Relaxed structures: Ti3Ir2NiInAl2

One point defect at a time was put into Ti3Ir2NiInAl2: Al vacancy; Ti vacancy (site 2 of 2); Ni-on-Ir antisite. The perfect cell has 27 atoms. Its lattice was held, and the atoms relaxed.

A neutral Al vacancy in Ti3Ir2NiInAl2 (Amm2), 27-atom cell, relaxed in r2SCAN:
26
Lattice="0 6.2533 3.6143 0 -6.2533 3.6143 9.137 0 0" pbc="T T T"
Ti 6.091 -0.037 0.034
In 1.523 -0.051 2.62
In 4.521 -0.02 2.631
In 7.661 -0.02 2.631
Ti 0.041 -2.628 2.949
Ti 3.005 -2.628 2.949
Ti 6.091 2.542 2.999
Ti 6.091 -2.501 3.081
Ti 0.024 2.494 3.097
Ti 3.021 2.494 3.097
Ti 0.026 -6.199 3.617
Ti 3.019 -6.199 3.617
Ir 1.523 -4.145 4.435
Ir 4.561 -4.146 4.413
Ir 7.621 -4.146 4.413
Ir 1.523 4.142 4.383
Ir 4.561 4.127 4.386
Ir 7.622 4.127 4.386
Ni 6.091 -0.07 4.654
Ni 0.116 0.153 4.751
Ni 2.929 0.153 4.751
Al 1.523 -1.69 5.374
Al 4.459 -1.646 5.383
Al 7.723 -1.646 5.383
Al 4.643 1.673 5.413
Al 7.54 1.673 5.413

A neutral Al vacancy in Ti3Ir2NiInAl2 (Amm2), 27-atom cell, relaxed in PBEsol:
26
Lattice="0 6.2416 3.6048 0 -6.2416 3.6048 9.0358 0 0" pbc="T T T"
Ti 6.024 -0.036 0.033
In 1.506 -0.054 2.592
In 4.47 -0.022 2.614
In 7.578 -0.022 2.614
Ti 0.041 -2.615 2.941
Ti 2.971 -2.615 2.941
Ti 6.024 2.524 2.996
Ti 6.024 -2.485 3.075
Ti 0.026 2.475 3.098
Ti 2.986 2.475 3.098
Ti 0.027 -6.183 3.602
Ti 2.985 -6.183 3.602
Ir 1.506 -4.138 4.425
Ir 4.511 -4.139 4.406
Ir 7.537 -4.139 4.406
Ir 1.506 4.129 4.37
Ir 4.51 4.118 4.376
Ir 7.538 4.118 4.376
Ni 6.024 -0.061 4.636
Ni 0.135 0.162 4.737
Ni 2.877 0.162 4.737
Al 1.506 -1.7 5.366
Al 4.412 -1.648 5.374
Al 7.636 -1.648 5.374
Al 4.586 1.678 5.406
Al 7.461 1.678 5.406

A neutral Al vacancy in Ti3Ir2NiInAl2 (Amm2), 27-atom cell, relaxed in r2SCAN+rVV10:
26
Lattice="0 6.2421 3.6064 0 -6.2421 3.6064 9.0996 0 0" pbc="T T T"
Ti 6.066 -0.037 0.034
In 1.517 -0.053 2.609
In 4.502 -0.021 2.624
In 7.631 -0.021 2.624
Ti 0.041 -2.621 2.942
Ti 2.992 -2.621 2.942
Ti 6.066 2.532 2.993
Ti 6.066 -2.492 3.074
Ti 0.025 2.484 3.093
Ti 3.008 2.484 3.093
Ti 0.027 -6.188 3.608
Ti 3.007 -6.188 3.608
Ir 1.517 -4.139 4.427
Ir 4.543 -4.14 4.406
Ir 7.59 -4.14 4.406
Ir 1.517 4.133 4.374
Ir 4.542 4.12 4.378
Ir 7.591 4.12 4.378
Ni 6.066 -0.069 4.642
Ni 0.122 0.159 4.739
Ni 2.911 0.159 4.739
Al 1.517 -1.689 5.362
Al 4.44 -1.643 5.371
Al 7.693 -1.643 5.371
Al 4.624 1.671 5.403
Al 7.509 1.671 5.403

A neutral Ti vacancy (site 2 of 2) in Ti3Ir2NiInAl2 (Amm2), 27-atom cell, relaxed in r2SCAN:
26
Lattice="0 6.2533 3.6143 0 -6.2533 3.6143 9.137 0 0" pbc="T T T"
Ti 3.019 -0.015 0.024
Ti 6.118 -0.015 0.024
In 1.449 0.121 2.57
In 7.688 0.121 2.57
In 4.569 0.007 2.683
Ti 3.033 -2.525 3.035
Ti 6.104 -2.525 3.035
Ti 0 -2.43 3.07
Ti 3.03 2.536 3.058
Ti 6.107 2.536 3.058
Ir 1.545 -4.127 4.325
Ir 7.592 -4.127 4.325
Ir 4.569 -4.122 4.401
Ir 4.569 4.129 4.404
Ir 1.549 4.179 4.452
Ir 7.588 4.179 4.452
Ni 0 -0.153 4.727
Ni 2.823 -0.018 4.678
Ni 6.314 -0.018 4.678
Al 1.41 1.753 5.341
Al 7.727 1.753 5.341
Al 4.569 -1.593 5.373
Al 4.569 1.565 5.373
Al 1.424 -1.853 5.516
Al 7.713 -1.853 5.516
Ti 0 0.013 7.206

A neutral Ti vacancy (site 2 of 2) in Ti3Ir2NiInAl2 (Amm2), 27-atom cell, relaxed in PBEsol:
26
Lattice="0 6.2416 3.6048 0 -6.2416 3.6048 9.0358 0 0" pbc="T T T"
Ti 2.987 -0.015 0.02
Ti 6.049 -0.015 0.02
In 1.437 0.116 2.553
In 7.599 0.116 2.553
In 4.518 0.009 2.655
Ti 2.998 -2.503 3.034
Ti 6.038 -2.503 3.034
Ti 0 -2.423 3.065
Ti 2.992 2.518 3.053
Ti 6.044 2.518 3.053
Ir 1.526 -4.121 4.315
Ir 7.51 -4.121 4.315
Ir 4.518 -4.113 4.392
Ir 4.518 4.119 4.396
Ir 1.525 4.171 4.441
Ir 7.51 4.171 4.441
Ni 0 -0.15 4.708
Ni 2.807 -0.02 4.658
Ni 6.229 -0.02 4.658
Al 1.404 1.751 5.332
Al 7.632 1.751 5.332
Al 4.518 -1.609 5.37
Al 4.518 1.584 5.369
Al 1.416 -1.851 5.503
Al 7.62 -1.851 5.503
Ti 0 0.012 7.187

A neutral Ti vacancy (site 2 of 2) in Ti3Ir2NiInAl2 (Amm2), 27-atom cell, relaxed in r2SCAN+rVV10:
26
Lattice="0 6.2421 3.6064 0 -6.2421 3.6064 9.0996 0 0" pbc="T T T"
Ti 3.007 -0.014 0.024
Ti 6.093 -0.014 0.024
In 1.442 0.12 2.561
In 7.657 0.12 2.561
In 4.55 0.007 2.676
Ti 3.019 -2.514 3.03
Ti 6.08 -2.514 3.03
Ti 0 -2.42 3.066
Ti 3.015 2.526 3.05
Ti 6.084 2.526 3.05
Ir 1.536 -4.121 4.318
Ir 7.564 -4.121 4.318
Ir 4.55 -4.117 4.394
Ir 4.55 4.122 4.396
Ir 1.54 4.171 4.443
Ir 7.56 4.171 4.443
Ni 0 -0.152 4.713
Ni 2.81 -0.02 4.665
Ni 6.29 -0.02 4.665
Al 1.404 1.751 5.329
Al 7.695 1.751 5.329
Al 4.55 -1.592 5.363
Al 4.55 1.564 5.361
Al 1.418 -1.851 5.505
Al 7.681 -1.851 5.505
Ti 0 0.013 7.189

A neutral Ni-on-Ir antisite in Ti3Ir2NiInAl2 (Amm2), 27-atom cell, relaxed in r2SCAN:
27
Lattice="0 6.2533 3.6143 0 -6.2533 3.6143 9.137 0 0" pbc="T T T"
Ti 3.047 0.004 0.004
Ti 6.091 -0.002 0.02
Ti 9.136 0.004 0.004
In 1.523 0.058 2.51
In 4.556 -0.003 2.59
In 7.627 -0.003 2.59
Ti 0.003 -2.501 3.075
Ti 3.042 -2.501 3.075
Ti 6.091 -2.512 3.064
Ti 3.054 2.5 3.058
Ti 6.091 2.504 3.063
Ti 9.129 2.5 3.058
Ni 1.523 -4.112 4.415
Ir 4.566 -4.122 4.404
Ir 7.617 -4.122 4.404
Ir 1.523 4.115 4.412
Ir 4.561 4.118 4.409
Ir 7.622 4.118 4.409
Ni 0.066 -0.002 4.639
Ni 2.98 -0.002 4.639
Ni 6.091 0 4.653
Al 1.523 -1.733 5.413
Al 4.549 -1.666 5.419
Al 7.634 -1.666 5.419
Al 4.545 1.663 5.422
Al 7.638 1.663 5.422
Al 1.523 1.701 5.478

A neutral Ni-on-Ir antisite in Ti3Ir2NiInAl2 (Amm2), 27-atom cell, relaxed in PBEsol:
27
Lattice="0 6.2416 3.6048 0 -6.2416 3.6048 9.0358 0 0" pbc="T T T"
Ti 6.024 -0.002 0.016
In 1.506 0.06 2.484
In 4.507 -0.003 2.566
In 7.541 -0.003 2.566
Ti 0.004 -2.478 3.067
Ti 3.008 -2.478 3.067
Ti 6.024 -2.497 3.058
Ti 3.02 2.482 3.056
Ti 6.024 2.488 3.055
Ti 9.028 2.482 3.056
Ni 1.506 -4.102 4.41
Ir 4.511 -4.11 4.396
Ir 7.537 -4.11 4.396
Ir 1.506 4.101 4.406
Ir 4.512 4.104 4.402
Ir 7.536 4.104 4.402
Ni 0.069 -0.002 4.619
Ni 2.943 -0.002 4.619
Ni 6.024 -0.001 4.634
Al 1.506 -1.742 5.407
Al 4.5 -1.671 5.413
Al 7.548 -1.671 5.413
Al 4.496 1.668 5.415
Al 7.552 1.668 5.415
Al 1.506 1.707 5.477
Ti 3.013 0.003 7.206
Ti 9.035 0.003 7.206

A neutral Ni-on-Ir antisite in Ti3Ir2NiInAl2 (Amm2), 27-atom cell, relaxed in r2SCAN+rVV10:
27
Lattice="0 6.2421 3.6064 0 -6.2421 3.6064 9.0996 0 0" pbc="T T T"
Ti 0 0.005 0.003
Ti 3.033 0.005 0.003
Ti 6.066 -0.002 0.02
In 1.517 0.058 2.501
In 4.537 -0.003 2.581
In 7.595 -0.003 2.581
Ti 0.004 -2.491 3.068
Ti 3.029 -2.491 3.068
Ti 6.066 -2.503 3.056
Ti 3.041 2.49 3.051
Ti 6.066 2.494 3.056
Ti 9.092 2.49 3.051
Ni 1.517 -4.107 4.408
Ir 4.546 -4.116 4.397
Ir 7.587 -4.116 4.397
Ir 1.517 4.108 4.405
Ir 4.543 4.111 4.402
Ir 7.59 4.111 4.402
Ni 0.067 -0.002 4.625
Ni 2.966 -0.002 4.625
Ni 6.066 0 4.64
Al 1.517 -1.732 5.402
Al 4.531 -1.664 5.409
Al 7.602 -1.664 5.409
Al 4.526 1.662 5.411
Al 7.606 1.662 5.411
Al 1.517 1.7 5.469
